Relaxed structures: BaYP2O8

In BaYP2O8, one O atom in 24 (1-fold site) was replaced by N or Cl. All runs used one cell of 36 atoms, in which the atoms and the lattice relaxed.

BaYP2O8 (P-3m1), relaxed in HSEsol:
{"group": "P-3m1", "cell": {"a": 5.34, "c": 7.599}, "sites": [["Ba", "1a", 0, 0, 0], ["O", "2d", "1/3", "2/3", 0.9617], ["O", "6i", 0.1778, 0.3557, 0.694], ["P", "2d", "1/3", "2/3", 0.7613], ["Y", "1b", 0, 0, 0.5]]}

N substituting for O (1-fold site) in BaYP2O8 (P-3m1), 1 in 24, relaxed in r2SCAN:
{"group": "R3", "cell": {"a": 9.341, "c": 22.84}, "sites": [["Ba", "9b", 0.0022, 0.6527, 0.333], ["N", "3a", 0, 0, 0.3266], ["O", "3a", 0, 0, 0.6509], ["O", "3a", 0, 0, 0.9886], ["O", "9b", 0.001, 0.483, 0.4286], ["O", "9b", 0.0011, 0.4912, 0.7725], ["O", "9b", 0.0028, 0.4914, 0.104], ["O", "9b", 0.0033, 0.8461, 0.5616], ["O", "9b", 0.0037, 0.8473, 0.8987], ["O", "9b", 0.0353, 0.3649, 0.0127], ["O", "9b", 0.157, 0.1542, 0.2345], ["P", "3a", 0, 0, 0.2531], ["P", "3a", 0, 0, 0.5838], ["P", "3a", 0, 0, 0.9218], ["P", "9b", 0.0122, 0.3436, 0.08], ["Y", "9b", 0.0032, 0.6745, 0.8328]]}

N substituting for O (1-fold site) in BaYP2O8 (P-3m1), 1 in 24, relaxed in PBEsol:
{"group": "R3", "cell": {"a": 9.307, "c": 22.693}, "sites": [["Ba", "9b", 0.0029, 0.6564, 0.3329], ["N", "3a", 0, 0, 0.3285], ["O", "3a", 0, 0, 0.6515], ["O", "3a", 0, 0, 0.9905], ["O", "9b", 0.001, 0.4835, 0.4267], ["O", "9b", 0.0016, 0.4928, 0.7726], ["O", "9b", 0.002, 0.4924, 0.1044], ["O", "9b", 0.0026, 0.8443, 0.5612], ["O", "9b", 0.0036, 0.846, 0.8995], ["O", "9b", 0.0429, 0.3732, 0.0116], ["O", "9b", 0.1586, 0.155, 0.235], ["P", "3a", 0, 0, 0.2543], ["P", "3a", 0, 0, 0.5836], ["P", "3a", 0, 0, 0.9231], ["P", "9b", 0.0138, 0.3453, 0.0794], ["Y", "9b", 0.0043, 0.6612, 0.4995]]}

Cl substituting for O (1-fold site) in BaYP2O8 (P-3m1), 1 in 24, relaxed in r2SCAN:
{"group": "R3", "cell": {"a": 9.413, "c": 22.925}, "sites": [["Ba", "9b", 0.029, 0.6936, 0.9997], ["Cl", "3a", 0, 0, 0.6711], ["O", "3a", 0, 0, 0.3182], ["O", "3a", 0, 0, 0.9859], ["O", "9b", 0.0014, 0.4884, 0.4334], ["O", "9b", 0.0027, 0.8457, 0.5646], ["O", "9b", 0.0043, 0.8483, 0.8968], ["O", "9b", 0.0143, 0.3383, 0.0138], ["O", "9b", 0.1521, 0.3342, 0.1063], ["O", "9b", 0.1564, 0.3351, 0.4351], ["O", "9b", 0.1569, 0.151, 0.2293], ["P", "3a", 0, 0, 0.2511], ["P", "3a", 0, 0, 0.5797], ["P", "3a", 0, 0, 0.919], ["P", "9b", 0.0001, 0.3317, 0.4137], ["Y", "9b", 0.0016, 0.6632, 0.4991]]}

Cl substituting for O (1-fold site) in BaYP2O8 (P-3m1), 1 in 24, relaxed in PBEsol:
{"group": "R3", "cell": {"a": 9.384, "c": 22.777}, "sites": [["Ba", "9b", 0.031, 0.6946, 0.6664], ["Cl", "3a", 0, 0, 0.3387], ["O", "3a", 0, 0, 0.6541], ["O", "3a", 0, 0, 0.9861], ["O", "9b", 0.0018, 0.4901, 0.0995], ["O", "9b", 0.0022, 0.8441, 0.2317], ["O", "9b", 0.0043, 0.8471, 0.5639], ["O", "9b", 0.0157, 0.3386, 0.6791], ["O", "9b", 0.1528, 0.3338, 0.7729], ["O", "9b", 0.1576, 0.3351, 0.1013], ["O", "9b", 0.1585, 0.1519, 0.8961], ["P", "3a", 0, 0, 0.2471], ["P", "3a", 0, 0, 0.5865], ["P", "3a", 0, 0, 0.9183], ["P", "9b", 0.0001, 0.3319, 0.0797], ["Y", "9b", 0.0018, 0.6634, 0.1657]]}

Cl substituting for O (1-fold site) in BaYP2O8 (P-3m1), 1 in 24, relaxed in HSEsol:
{"group": "R3", "cell": {"a": 9.346, "c": 22.67}, "sites": [["Ba", "9b", 0.0291, 0.6944, 0.9997], ["Cl", "3a", 0, 0, 0.6715], ["O", "3a", 0, 0, 0.3188], ["O", "3a", 0, 0, 0.9864], ["O", "9b", 0.0016, 0.4888, 0.4326], ["O", "9b", 0.0024, 0.8451, 0.5649], ["O", "9b", 0.0042, 0.8478, 0.897], ["O", "9b", 0.0168, 0.3392, 0.0133], ["O", "9b", 0.153, 0.3339, 0.1063], ["O", "9b", 0.1566, 0.3347, 0.4346], ["O", "9b", 0.1578, 0.1513, 0.2297], ["P", "3a", 0, 0, 0.2511], ["P", "3a", 0, 0, 0.5802], ["P", "3a", 0, 0, 0.9189], ["P", "9b", 0.0025, 0.3352, 0.0805], ["Y", "9b", 0.0015, 0.6635, 0.4991]]}

Cl substituting for O (1-fold site) in BaYP2O8 (P-3m1), 1 in 24, relaxed in HSE06:
{"group": "R3", "cell": {"a": 9.429, "c": 23.034}, "sites": [["Ba", "9b", 0.0323, 0.6972, 0.9995], ["Cl", "3a", 0, 0, 0.6687], ["O", "3a", 0, 0, 0.3169], ["O", "3a", 0, 0, 0.9844], ["O", "9b", 0.0013, 0.4875, 0.4336], ["O", "9b", 0.0027, 0.8462, 0.5634], ["O", "9b", 0.0051, 0.849, 0.8962], ["O", "9b", 0.0169, 0.3401, 0.0156], ["O", "9b", 0.1527, 0.3335, 0.1069], ["O", "9b", 0.1552, 0.334, 0.436], ["O", "9b", 0.1572, 0.1504, 0.229], ["P", "3a", 0, 0, 0.2501], ["P", "3a", 0, 0, 0.5783], ["P", "3a", 0, 0, 0.9178], ["P", "9b", 0.003, 0.3356, 0.0819], ["Y", "9b", 0.0014, 0.6628, 0.4992]]}
